Relaxed structures: Ni2AlAs

The amount of Zn in strained Ni2AlAs was varied, by putting it in place of one Al atom in cells of 32 and 16 atoms. In each cell the atoms and the lattice normal to the strained plane relaxed.

Ni2AlAs (Pmn21), under -0.8% of biaxial strain in the (001) plane (on the ordered crystal's own axes), relaxed in PBE (VASP):
{"group": "Pmn2_1", "cell": {"a": 3.483, "b": 5.35, "c": 5.785}, "sites": [["Al", "2a", 0, 0.4402, 0.0904], ["As", "2a", 0, 0.9227, 0.4161], ["Ni", "2a", 0, 0.2519, 0.6825], ["Ni", "2a", 0, 0.7683, 0.811]]}

Ni2AlAs (Pmn21), under -0.8% of biaxial strain in the (001) plane (on the ordered crystal's own axes), relaxed in LDA (SIESTA):
{"group": "Pmn2_1", "cell": {"a": 3.483, "b": 5.35, "c": 5.48}, "sites": [["Al", "2a", 0, 0.4392, 0.0996], ["As", "2a", 0, 0.9192, 0.4088], ["Ni", "2a", 0, 0.2552, 0.6757], ["Ni", "2a", 0, 0.7703, 0.8159]]}

Zn substituting for Al in Ni2AlAs (Pmn21), under -0.8% of biaxial strain in the (001) plane (on the ordered crystal's own axes), 12.5% Zn, relaxed in PBE (VASP):
32
Lattice="0 -5.3538 5.8015 0 5.3465 5.7948 -6.9653 5.3502 -0.0034" pbc="T T T"
Al -3.489 2.988 0.508
Ni -1.741 1.359 1.063
Ni -5.223 4.109 1.801
As -6.959 5.768 2.405
Al -5.239 2.353 3.42
Al -1.741 2.355 3.419
Ni -6.949 4.025 3.962
Ni -3.485 3.991 3.957
Ni -6.935 1.198 4.722
Ni -3.487 1.249 4.695
Ni -3.513 6.549 4.718
Ni -6.961 6.6 4.692
As -5.221 -0.42 5.317
As -1.741 -0.423 5.293
As -5.227 4.93 5.314
As -1.741 4.94 5.308
Al -6.959 2.985 6.306
Al -3.47 2.989 6.327
Al -0.013 2.989 6.327
Ni -1.741 1.312 6.833
Ni -5.213 1.342 6.861
Ni -5.235 6.692 6.858
Ni -1.741 -1.254 7.589
Ni -5.225 4.106 7.599
Ni -1.741 4.14 7.574
As -3.473 0.413 8.22
As -0.01 0.413 8.22
As -3.489 5.764 8.203
Al -5.209 2.35 9.218
Zn -1.741 2.364 9.234
Ni -6.963 3.987 9.755
Ni -3.499 4.022 9.76

Zn substituting for Al in Ni2AlAs (Pmn21), under -0.8% of biaxial strain in the (001) plane (on the ordered crystal's own axes), 12.5% Zn, relaxed in LDA (SIESTA):
32
Lattice="0 -5.3549 5.4676 0 5.3455 5.4591 -6.9653 5.3502 -0.0043" pbc="T T T"
Al -3.483 2.996 0.518
Ni -1.741 1.377 0.959
Ni -5.215 4.121 1.723
As -6.956 5.798 2.222
Al -5.246 2.346 3.277
Al -1.741 2.348 3.28
Ni -6.959 4.003 3.676
Ni -3.486 3.97 3.69
Ni -6.949 1.18 4.475
Ni -3.491 1.24 4.456
Ni -3.499 6.53 4.471
Ni -6.957 6.59 4.452
As -1.741 -0.442 4.94
As -5.216 -0.444 4.964
As -5.232 4.906 4.96
As -1.741 4.913 4.961
Al 0.001 -2.359 5.986
Al -3.466 2.996 6.034
Al -0.016 2.996 6.034
Ni -1.741 1.332 6.407
Ni -5.214 1.362 6.421
Ni -5.234 6.712 6.416
Ni -1.741 -1.244 7.178
Ni -5.233 4.116 7.186
Ni -1.741 4.153 7.185
As -3.471 0.429 7.704
As -0.011 0.429 7.704
As -3.492 5.793 7.685
Al -5.202 2.342 8.741
Zn -1.741 2.349 8.76
Ni -3.489 3.998 9.139
Ni -6.962 3.965 9.153

Zn substituting for Al in Ni2AlAs (Pmn21), under -0.8% of biaxial strain in the (001) plane (on the ordered crystal's own axes), 25% Zn, relaxed in PBE (VASP):
16
Lattice="3.4827 -5.3502 0.0059 3.4827 5.3502 -0.0059 -3.4827 -0.0063 5.8037" pbc="T T T"
Al 3.513 -2.363 0.522
Al 3.452 2.987 0.516
Ni 1.741 1.3 1.038
Ni 5.224 1.37 1.067
Ni 1.741 -1.262 1.791
Ni 1.741 4.159 1.781
As 0.01 0.422 2.421
As 3.473 0.422 2.421
Al 1.741 -3.001 3.433
Zn 1.741 2.37 3.427
Ni 0.025 -1.336 3.97
Ni 3.458 -1.336 3.97
Ni 0.033 -4.142 4.727
Ni -0.033 1.208 4.721
As -1.741 -0.449 5.303
As 1.741 -0.396 5.323

Zn substituting for Al in Ni2AlAs (Pmn21), under -0.8% of biaxial strain in the (001) plane (on the ordered crystal's own axes), 25% Zn, relaxed in LDA (SIESTA):
16
Lattice="3.4827 -5.3502 0.0091 3.4827 5.3502 -0.0091 -3.4827 -0.01 5.4365" pbc="T T T"
Al 3.459 2.998 0.544
Al 3.506 -2.352 0.553
Ni 1.741 1.331 0.931
Ni 5.224 1.386 0.953
Ni 1.741 -1.245 1.711
Ni 1.741 4.165 1.71
As 0.011 0.45 2.22
As 3.472 0.45 2.22
Al 1.741 -3.012 3.285
Zn 1.741 2.353 3.275
Ni 0.013 -1.364 3.662
Ni 3.47 -1.364 3.662
Ni 0.014 -4.161 4.463
Ni -0.014 1.19 4.454
As -1.741 -0.474 4.915
As 1.741 -0.433 4.934
